Relaxed structures: Ga3AlN3As

The amount of Si in Ga3AlN3As was varied, by putting it in place of one Ga atom (next to 4 N) in cells of 48, 32 and 16 atoms. In each cell the atoms and the lattice relaxed.

Ga3AlN3As (Cm), relaxed in HSE06:
{"group": "Cm", "cell": {"a": 12.515, "b": 3.363, "c": 5.862, "beta": 117.86}, "sites": [["Al", "2a", 0.2501, 0.5, 0.4575], ["As", "2a", 0.1845, 0.5, 0.0184], ["Ga", "2a", 0.0022, 0, 0.3373], ["Ga", "2a", 0.2722, 0, 0.9064], ["Ga", "2a", 0.477, 0, 0.7982], ["N", "2a", 0.1929, 0, 0.5244], ["N", "2a", 0.4221, 0.5, 0.5913], ["N", "2a", 0.449, 0, 0.1165]]}

Si substituting for Ga (next to 4 N) in Ga3AlN3As (Cm), 5.56% Si, relaxed in r2SCAN:
48
Lattice="-6.2695 5.0496 0.0115 6.2695 5.0496 -0.0115 -0.7206 5.0496 -10.3155" pbc="T T T"
Al 2.251 10.113 -10.158
Al -3.997 8.416 -10.084
Al -4.019 11.769 -10.146
Ga -1.454 6.751 -9.504
Ga -1.454 10.081 -9.504
Ga -1.438 13.466 -9.539
N 3.851 10.098 -9.113
N -2.418 11.784 -9.102
N -2.416 8.416 -9.005
As 0.619 6.708 -8.517
As -5.662 8.416 -8.483
As 0.619 10.124 -8.517
Ga 0.898 8.416 -7.06
Ga 0.923 5.042 -7.007
Ga 0.923 11.79 -7.007
Ga 3.722 6.74 -6.854
Ga -2.548 5.042 -6.843
Ga -2.548 8.416 -6.841
N 2.719 8.416 -6.306
N -3.534 6.742 -6.235
N -3.534 10.09 -6.235
N -0.684 8.416 -5.865
N -0.657 5.036 -5.826
N -0.657 11.796 -5.826
Al -0.438 3.366 -4.866
Al -0.463 6.734 -4.932
Al -0.463 10.098 -4.932
Ga 2.039 8.416 -4.383
Ga 2.075 5.073 -4.305
Ga -4.195 6.709 -4.294
N 1.103 6.738 -3.844
N 1.103 10.094 -3.844
N 1.097 3.366 -3.617
As -2.181 3.366 -3.374
As -2.116 6.713 -3.311
As -2.116 10.119 -3.311
Ga -1.827 5 -1.856
Ga 4.442 6.782 -1.868
Ga -1.882 8.416 -1.859
Ga -5.292 5.048 -1.75
Ga 0.977 6.734 -1.762
Si 0.949 3.366 -1.729
N 0.067 1.848 -1.209
N 0.067 4.885 -1.209
N -0.038 8.416 -1.147
N 2.59 3.366 -0.839
N -3.473 5.03 -0.732
N 2.796 6.752 -0.743

Si substituting for Ga (next to 4 N) in Ga3AlN3As (Cm), 5.56% Si, relaxed in PBEsol:
48
Lattice="-6.2736 5.0441 0.0106 6.2736 5.0441 -0.0106 -0.7226 5.0441 -10.2925" pbc="T T T"
Al -3.999 8.407 -10.07
Al 2.257 10.098 -10.146
Al -4.017 11.759 -10.135
Ga -1.461 6.743 -9.48
Ga -1.461 10.07 -9.48
Ga -1.445 13.451 -9.508
N 3.848 10.087 -9.072
N -2.426 11.771 -9.061
N -2.422 8.407 -8.975
As 0.62 6.697 -8.505
As -5.665 8.407 -8.466
As 0.62 10.116 -8.505
Ga 0.931 5.038 -6.982
Ga 0.904 8.407 -7.042
Ga 0.931 11.776 -6.982
Ga -2.549 5.037 -6.837
Ga 3.724 6.733 -6.848
Ga -2.55 8.407 -6.829
N 2.724 8.407 -6.29
N -3.529 6.734 -6.216
N -3.529 10.079 -6.216
N -0.693 8.407 -5.863
N -0.67 5.031 -5.826
N -0.67 11.783 -5.826
Al -0.438 3.363 -4.869
Al -0.466 6.727 -4.934
Al -0.466 10.087 -4.934
Ga 2.034 8.407 -4.373
Ga 2.072 5.067 -4.291
Ga -4.201 6.703 -4.28
N 1.097 6.731 -3.833
N 1.098 10.083 -3.833
N 1.095 3.363 -3.61
As -2.183 3.363 -3.374
As -2.117 6.706 -3.305
As -2.117 10.108 -3.305
Ga 4.452 6.778 -1.856
Ga -1.821 4.992 -1.845
Ga 0.976 6.726 -1.756
Ga -1.876 8.407 -1.844
Si 0.949 3.363 -1.725
Ga -5.298 5.044 -1.745
N 0.071 1.842 -1.198
N 0.071 4.884 -1.198
N -0.031 8.407 -1.135
N 2.588 3.363 -0.84
N -3.48 5.025 -0.737
N 2.794 6.744 -0.747

Si substituting for Ga (next to 4 N) in Ga3AlN3As (Cm), 5.56% Si, relaxed in HSE06:
48
Lattice="-6.267 5.0458 0.0122 6.267 5.0458 -0.0122 -0.7191 5.0458 -10.3233" pbc="T T T"
Al 2.253 10.106 -10.17
Al -4.014 11.759 -10.158
Al -3.991 8.41 -10.094
Ga -1.459 6.746 -9.509
Ga -1.459 10.073 -9.509
Ga -1.443 13.455 -9.548
N 3.85 10.09 -9.118
N -2.417 11.775 -9.106
N -2.414 8.41 -9.009
As 0.621 6.702 -8.528
As -5.658 8.41 -8.494
As 0.621 10.117 -8.528
Ga 0.902 8.41 -7.065
Ga 0.927 5.038 -7.011
Ga 0.927 11.782 -7.011
Ga 3.719 6.735 -6.854
Ga -2.548 5.039 -6.842
Ga -2.547 8.41 -6.841
N 2.719 8.41 -6.307
N -3.531 6.737 -6.235
N -3.531 10.082 -6.235
N -0.679 8.41 -5.873
N -0.654 5.032 -5.836
N -0.654 11.787 -5.836
Al -0.436 3.364 -4.871
Al -0.46 6.729 -4.937
Al -0.461 10.091 -4.937
Ga 2.031 8.41 -4.387
Ga 2.066 5.068 -4.307
Ga -4.201 6.705 -4.295
N 1.101 6.733 -3.843
N 1.101 10.086 -3.843
N 1.097 3.364 -3.616
As -2.179 3.364 -3.382
As -2.115 6.707 -3.318
As -2.115 10.112 -3.318
Ga -1.821 4.995 -1.856
Ga 4.446 6.778 -1.868
Ga -1.879 8.41 -1.86
Ga 0.975 6.729 -1.761
Si 0.947 3.364 -1.728
Ga -5.292 5.045 -1.749
N 0.069 1.846 -1.207
N 0.069 4.882 -1.207
N -0.038 8.41 -1.147
N 2.591 3.364 -0.845
N -3.469 5.026 -0.738
N 2.798 6.748 -0.75

Si substituting for Ga (next to 4 N) in Ga3AlN3As (Cm), 8.33% Si, relaxed in r2SCAN:
32
Lattice="0 6.7235 0 2.7973 3.3617 -5.1648 -9.7585 3.3617 -5.0951" pbc="T T T"
As -5.675 8.404 -8.473
As -5.598 11.766 -8.394
Ga -2.475 5.043 -6.891
Ga -5.314 6.763 -6.95
Ga -5.314 10.046 -6.95
Ga -8.806 6.717 -6.819
Si -2.527 8.404 -6.846
Ga -8.806 10.091 -6.819
N -3.406 6.875 -6.327
N -3.406 9.934 -6.327
N -0.875 8.404 -5.98
N -0.679 5.043 -5.908
N -6.901 6.718 -5.768
N -6.901 10.09 -5.768
Al -0.489 3.363 -4.985
Al -0.489 6.722 -4.985
Al -6.744 8.404 -4.854
Al -6.716 5.043 -4.818
Ga 2.034 5.043 -4.393
Ga 2.097 8.404 -4.361
Ga -4.218 3.337 -4.277
Ga -4.218 6.748 -4.277
N 1.091 3.342 -3.912
N 1.091 6.743 -3.912
N -5.164 8.404 -3.779
N -5.19 5.043 -3.575
As -2.127 3.378 -3.356
As -2.127 6.707 -3.356
Ga -1.844 1.681 -1.885
Ga -1.867 5.043 -1.847
N -0.031 1.681 -1.146
N -0.029 5.043 -1.125

Si substituting for Ga (next to 4 N) in Ga3AlN3As (Cm), 8.33% Si, relaxed in PBEsol:
32
Lattice="0 6.7215 0 2.7967 3.3607 -5.1486 -9.7588 3.3607 -5.0805" pbc="T T T"
As -5.673 8.402 -8.458
As -5.593 11.763 -8.361
Ga -2.48 5.041 -6.869
Ga -5.308 6.768 -6.923
Ga -5.308 10.036 -6.923
Ga -8.803 6.715 -6.799
Si -2.528 8.402 -6.827
Ga -8.803 10.089 -6.799
N -3.401 6.869 -6.298
N -3.401 9.935 -6.298
N -0.878 8.402 -5.965
N -0.682 5.041 -5.897
N -6.922 6.718 -5.766
N -6.922 10.086 -5.766
Al -0.484 3.36 -4.981
Al -0.484 6.723 -4.981
Al -6.753 8.402 -4.854
Al -6.717 5.041 -4.823
Ga 2.026 5.041 -4.372
Ga -4.222 3.337 -4.265
Ga -4.222 6.745 -4.265
Ga 2.098 8.402 -4.335
N 1.088 3.34 -3.884
N 1.088 6.742 -3.884
N -5.171 8.402 -3.771
N -5.195 5.041 -3.57
As -2.126 3.381 -3.349
As -2.126 6.701 -3.349
Ga -1.836 1.68 -1.877
Ga -1.855 5.041 -1.828
N -0.025 1.68 -1.136
N -0.018 5.041 -1.111

Si substituting for Ga (next to 4 N) in Ga3AlN3As (Cm), 8.33% Si, relaxed in HSE06:
32
Lattice="0 6.7215 0 2.7944 3.3607 -5.1663 -9.7485 3.3607 -5.0968" pbc="T T T"
As -5.664 8.402 -8.482
As -5.591 11.763 -8.403
Ga -5.302 6.761 -6.955
Ga -5.302 10.043 -6.955
Ga -2.478 5.041 -6.887
Ga -8.798 6.717 -6.818
Si -2.529 8.402 -6.843
Ga -8.798 10.087 -6.818
N -3.402 6.872 -6.32
N -3.402 9.932 -6.32
N -0.872 8.402 -5.986
N -0.678 5.041 -5.914
N -6.891 6.717 -5.779
N -6.891 10.086 -5.779
Al -0.487 3.362 -4.99
Al -0.487 6.72 -4.99
Al -6.737 8.402 -4.863
Al -6.705 5.041 -4.828
Ga 2.026 5.041 -4.392
Ga 2.088 8.402 -4.361
Ga -4.222 3.338 -4.273
Ga -4.222 6.744 -4.273
N 1.088 3.342 -3.908
N 1.088 6.74 -3.908
N -5.162 8.402 -3.777
N -5.184 5.041 -3.573
As -2.124 3.375 -3.361
As -2.124 6.707 -3.361
Ga -1.837 1.68 -1.882
Ga -1.864 5.041 -1.847
N -0.026 1.68 -1.143
N -0.03 5.041 -1.124

Si substituting for Ga (next to 4 N) in Ga3AlN3As (Cm), 16.7% Si, relaxed in r2SCAN:
16
Lattice="-3.1105 -1.5495 -4.9364 -6.6858 1.5903 0.7439 -0.0188 6.2903 -0.0173" pbc="T T T"
Al -6.684 1.588 -4.384
Al -6.837 4.704 -4.349
Ga -4.286 3.225 -3.907
Ga -4.304 -0.032 -3.475
N -5.171 1.628 -3.268
N -5.311 4.673 -3.085
As -8.622 1.453 -2.643
As -8.654 4.92 -2.576
Ga -1.648 1.572 -1.628
Ga -1.236 4.809 -1.368
Ga -5.346 1.677 -1.307
Si -5.461 4.704 -1.242
N -6.058 6.267 -0.944
N -6.371 3.261 -0.822
N -3.457 1.552 -0.43
N -3.975 4.667 -0.347

Si substituting for Ga (next to 4 N) in Ga3AlN3As (Cm), 16.7% Si, relaxed in PBEsol:
16
Lattice="-3.0926 -1.5438 -4.9321 -6.6545 1.5915 0.7455 -0.0217 6.2843 -0.0208" pbc="T T T"
Al -6.644 1.593 -4.398
Al -6.829 4.704 -4.37
Ga -4.263 3.237 -3.883
Ga -4.283 -0.033 -3.496
N -5.146 1.631 -3.26
N -5.314 4.679 -3.082
As -8.568 1.445 -2.661
As -8.599 4.927 -2.564
Ga -1.651 1.552 -1.617
Ga -5.322 1.682 -1.307
Ga -1.253 4.821 -1.347
Si -5.444 4.704 -1.248
N -6.018 6.271 -0.886
N -6.341 3.258 -0.792
N -3.422 1.549 -0.451
N -3.929 4.659 -0.391

Si substituting for Ga (next to 4 N) in Ga3AlN3As (Cm), 16.7% Si, relaxed in HSE06:
16
Lattice="-3.0941 -1.5464 -4.9448 -6.6591 1.5904 0.7494 -0.019 6.2913 -0.0215" pbc="T T T"
Al -6.647 1.59 -4.4
Al -6.814 4.706 -4.377
Ga -4.274 3.23 -3.908
Ga -4.295 -0.034 -3.451
N -5.151 1.631 -3.266
N -5.301 4.673 -3.086
As -8.582 1.45 -2.654
As -8.61 4.929 -2.589
Ga -1.65 1.578 -1.642
Ga -1.226 4.811 -1.375
Ga -5.331 1.689 -1.307
Si -5.444 4.7 -1.243
N -6.013 6.272 -0.931
N -6.35 3.266 -0.801
N -3.417 1.553 -0.44
N -3.95 4.66 -0.363
